Relaxed structures: GeSb2Te4

Shear strain was applied to GeSb2Te4 between [11-20] and [1-100]. The strain is the decrease of the right angle between them, in hundredths of a radian. Indices refer to the conventional cell of the ordered crystal (R-3m). Only the atoms relaxed in the strained cells.

GeSb2Te4 (R-3m), +1.8% shear strain between [11-20] and [1-100], relaxed in PBE (VASP):
{"group": "P-1", "cell": {"a": 4.288, "b": 4.322, "c": 13.377, "alpha": 80.8, "beta": 80.83, "gamma": 60.78}, "sites": [["Ge", "1a", 0, 0, 0], ["Sb", "2i", 0.1351, 0.153, 0.5765], ["Te", "2i", 0.2882, 0.2982, 0.1247], ["Te", "2i", 0.4355, 0.4237, 0.7099]]}

GeSb2Te4 (R-3m), +3.6% shear strain between [11-20] and [1-100], relaxed in PBE (VASP):
{"group": "P-1", "cell": {"a": 4.255, "b": 4.323, "c": 13.374, "alpha": 80.89, "beta": 80.95, "gamma": 61.56}, "sites": [["Ge", "1a", 0, 0, 0], ["Sb", "2i", 0.1324, 0.1575, 0.5759], ["Te", "2i", 0.2859, 0.3014, 0.1244], ["Te", "2i", 0.4398, 0.4222, 0.7099]]}

GeSb2Te4 (R-3m), +5.4% shear strain between [11-20] and [1-100], relaxed in PBE (VASP):
{"group": "P-1", "cell": {"a": 4.221, "b": 4.324, "c": 13.37, "alpha": 80.99, "beta": 81.07, "gamma": 62.34}, "sites": [["Ge", "1a", 0, 0, 0], ["Sb", "2i", 0.1293, 0.1626, 0.5752], ["Te", "2i", 0.2838, 0.3046, 0.1241], ["Te", "2i", 0.444, 0.4213, 0.7099]]}
